Relaxed structures: Zr6C2O

Films of Zr6C2O with (010) faces were cut to different thicknesses. Each has the bulk's composition, and bare surfaces. Indices refer to the conventional cell of the ordered crystal (Pnnm). The in-plane lattice was held at the bulk's, and all atoms relaxed.

Zr6C2O (Pnnm), relaxed in PBEsol:
{"group": "Pnnm", "cell": {"a": 5.286, "b": 5.644, "c": 9.785}, "sites": [["C", "4e", 0, 0, 0.1687], ["O", "2c", 0, 0.5, 0], ["Zr", "4g", 0.2351, 0.1659, 0], ["Zr", "8h", 0.2499, 0.1697, 0.335]]}

The (010) surface of Zr6C2O (Pnnm), 5.6 Å film, relaxed in r2SCAN:
18
Lattice="9.9215 0 0 0 5.3338 0 0 0 17.738" pbc="T T F"
Zr 0 1.31 6.705
Zr 3.254 1.301 6.798
Zr 6.667 1.301 6.798
C 1.604 0.074 7.4
C 8.318 0.074 7.4
O 4.961 2.561 7.47
Zr 3.27 4 8.269
Zr 6.651 4 8.269
Zr 0 4.047 8.381
Zr 4.961 1.38 9.357
Zr 1.69 1.333 9.469
Zr 8.231 1.333 9.469
C 3.357 2.741 10.338
C 6.564 2.741 10.338
O 0 5.228 10.268
Zr 1.707 3.968 10.94
Zr 8.215 3.968 10.94
Zr 4.961 3.977 11.033

The (010) surface of Zr6C2O (Pnnm), 5.6 Å film, relaxed in PBEsol:
18
Lattice="9.7853 0 0 0 5.2864 0 0 0 17.738" pbc="T T F"
Zr 0 1.316 6.75
Zr 3.217 1.293 6.815
Zr 6.568 1.293 6.815
C 1.587 0.061 7.432
C 8.198 0.061 7.432
O 4.893 2.569 7.464
Zr 3.233 3.949 8.262
Zr 6.552 3.949 8.262
Zr 0 4.01 8.386
Zr 4.893 1.367 9.352
Zr 1.659 1.306 9.476
Zr 8.126 1.306 9.476
C 3.305 2.704 10.306
C 6.48 2.704 10.306
O 0 5.212 10.274
Zr 1.675 3.936 10.923
Zr 8.11 3.936 10.923
Zr 4.893 3.959 10.988

The (010) surface of Zr6C2O (Pnnm), 8.5 Å film, relaxed in r2SCAN:
27
Lattice="9.9215 0 0 0 5.3338 0 0 0 20.5603" pbc="T T F"
Zr 3.274 1.19 6.747
Zr 6.648 1.19 6.747
Zr 0 1.256 6.683
O 4.961 2.501 7.437
C 1.6 5.308 7.358
C 8.322 5.308 7.358
Zr 3.313 3.92 8.31
Zr 6.608 3.92 8.31
Zr 0 4.08 8.433
Zr 1.706 1.311 9.372
Zr 4.961 1.34 9.378
Zr 8.216 1.311 9.372
O 0 0 10.28
C 3.308 2.667 10.28
C 6.613 2.667 10.28
Zr 1.706 4.023 11.188
Zr 4.961 3.994 11.183
Zr 8.216 4.023 11.188
Zr 0 1.254 12.127
Zr 3.313 1.414 12.25
Zr 6.608 1.414 12.25
O 4.961 2.833 13.123
C 1.6 0.026 13.202
C 8.322 0.026 13.202
Zr 3.274 4.144 13.813
Zr 6.648 4.144 13.813
Zr 0 4.078 13.877

The (010) surface of Zr6C2O (Pnnm), 8.5 Å film, relaxed in PBEsol:
27
Lattice="9.7853 0 0 0 5.2864 0 0 0 20.5603" pbc="T T F"
Zr 0 1.256 6.737
Zr 3.242 1.184 6.776
Zr 6.543 1.184 6.776
C 1.586 5.241 7.399
C 8.199 5.241 7.399
O 4.893 2.502 7.46
Zr 3.268 3.867 8.311
Zr 6.517 3.867 8.311
Zr 0 4.036 8.45
Zr 1.675 1.284 9.374
Zr 4.893 1.323 9.394
Zr 8.11 1.284 9.374
O 0 0 10.28
C 3.251 2.643 10.28
C 6.534 2.643 10.28
Zr 1.675 4.003 11.187
Zr 4.893 3.963 11.166
Zr 8.11 4.003 11.187
Zr 0 1.251 12.11
Zr 3.268 1.42 12.249
Zr 6.517 1.42 12.249
O 4.893 2.785 13.1
C 1.586 0.045 13.161
C 8.199 0.045 13.161
Zr 0 4.03 13.823
Zr 3.242 4.102 13.785
Zr 6.543 4.102 13.785

The (010) surface of Zr6C2O (Pnnm), 11.3 Å film, relaxed in r2SCAN:
36
Lattice="9.9215 0 0 0 5.3338 0 0 0 23.3827" pbc="T T F"
Zr 0 1.279 6.627
Zr 3.272 1.252 6.755
Zr 6.65 1.252 6.755
C 1.6 0.018 7.337
C 8.321 0.018 7.337
O 4.961 2.55 7.446
Zr 3.323 3.992 8.334
Zr 6.598 3.992 8.334
Zr 0 4.104 8.376
Zr 1.684 1.378 9.338
Zr 8.238 1.378 9.338
Zr 4.961 1.343 9.367
O 0 0.013 10.245
C 3.299 2.692 10.282
C 6.623 2.692 10.282
Zr 4.961 3.921 11.21
Zr 1.661 4.065 11.181
Zr 8.261 4.065 11.181
Zr 0 1.254 12.173
Zr 3.3 1.398 12.201
Zr 6.622 1.398 12.201
C 1.662 0.025 13.101
C 8.26 0.025 13.101
O 4.961 2.679 13.137
Zr 0 4.01 14.015
Zr 3.277 4.044 14.045
Zr 6.644 4.044 14.045
Zr 1.637 1.325 15.049
Zr 8.284 1.325 15.049
Zr 4.961 1.437 15.007
O 0 5.217 15.937
C 3.36 2.685 16.046
C 6.561 2.685 16.046
Zr 1.689 3.919 16.628
Zr 8.233 3.919 16.628
Zr 4.961 3.946 16.755

The (010) surface of Zr6C2O (Pnnm), 11.3 Å film, relaxed in PBEsol:
36
Lattice="9.7853 0 0 0 5.2864 0 0 0 23.3827" pbc="T T F"
Zr 0 1.283 6.705
Zr 3.239 1.246 6.793
Zr 6.546 1.246 6.793
C 1.585 5.285 7.395
C 8.2 5.285 7.395
O 4.893 2.55 7.476
Zr 3.275 3.935 8.332
Zr 6.51 3.935 8.332
Zr 0 4.061 8.414
Zr 1.655 1.347 9.362
Zr 4.893 1.333 9.394
Zr 8.131 1.347 9.362
O 0 0.019 10.269
C 3.248 2.674 10.282
C 6.537 2.674 10.282
Zr 4.893 3.906 11.21
Zr 1.644 4.046 11.191
Zr 8.142 4.046 11.191
Zr 0 1.263 12.172
Zr 3.249 1.403 12.191
Zr 6.536 1.403 12.191
C 1.645 0.031 13.101
C 8.141 0.031 13.101
O 4.893 2.662 13.113
Zr 0 3.976 13.988
Zr 3.238 3.99 14.02
Zr 6.547 3.99 14.02
Zr 4.893 1.417 14.969
Zr 1.618 1.292 15.051
Zr 8.168 1.292 15.051
O 0 5.194 15.907
C 3.307 2.642 15.987
C 6.478 2.642 15.987
Zr 1.653 3.889 16.59
Zr 8.132 3.889 16.59
Zr 4.893 3.926 16.677
